Ni3SiC (Cmcm)

The starting structure is that of Cr3GeC (Cmcm), with Cr replaced by Ni, and Ge replaced by Si.

Method
VASP relaxed the atoms and the lattice in PBE, with PBE PAW potentials (C, Si, Ni_pv), a 520 eV cutoff, Gaussian smearing of 0.1 eV and 10×10×4 k-points along the computed cell's own vectors. The spins are collinear and spin–orbit coupling is left out, so no moment has an orbital part. An atom's moment is the part within a sphere round it, so the atoms' moments needn't add up to the cell's.

Computing times, on virtual CPUs of a shared Intel Xeon server
Method | k-points | Work | Runs | Total CPU time
PBE (VASP) | 10×10×4 | 1 cell of 10 atoms, relaxed | 14 | 6.8 h
A total includes any relaxation, mostly from another method's geometry, and further runs for band edges, spin states, other properties or references, whose cells and meshes can differ.

The PBE formation energy is against the pure elements, each relaxed by the same method, and has no fitted corrections. In a test on known compounds, such values lay typically 0.05 eV per atom from measured enthalpies, and over 0.18 in one case of ten. It doesn't show whether the crystal is stable against other compounds.

Results
Property | Method and value
Net spin moment of the 10-atom cell | PBE gives 0.00 μB
Formation energy | PBE gives −0.017 eV/atom
Volume | PBE gives 10.17 Å³ per atom

In PBE the state given has no atom with a moment of 0.1 μB or more, and no gap or one of under 0.1 eV. Its spins started with sizes of 1.5 μB on Ni. The crystal was first relaxed from a start with parallel spins, and two other patterns of signs were then tried at that geometry. Both ended with much the same moments as the first. An order that wasn't tried may lie lower. The relaxation kept the symmetry of the atoms and their starting spins. Any distortions of under 0.02 Å were then averaged out.

Structure
The crystal is orthorhombic, Cmcm (No. 63), with a = 2.739 Å, b = 9.875 Å, c = 7.521 Å. These and the sites are of the conventional cell, and the computed one has 10 atoms.

Element | Site | Position | Spin moment in PBE (μB)
C | 4b | 0, 1/2, 0 | 0.00
Si | 4c | 0, 0.2466, 3/4 | 0.00
Ni | 8f | 0, 0.1370, 0.0315 | 0.00
Ni | 4c | 0, 0.4646, 1/4 | 0.00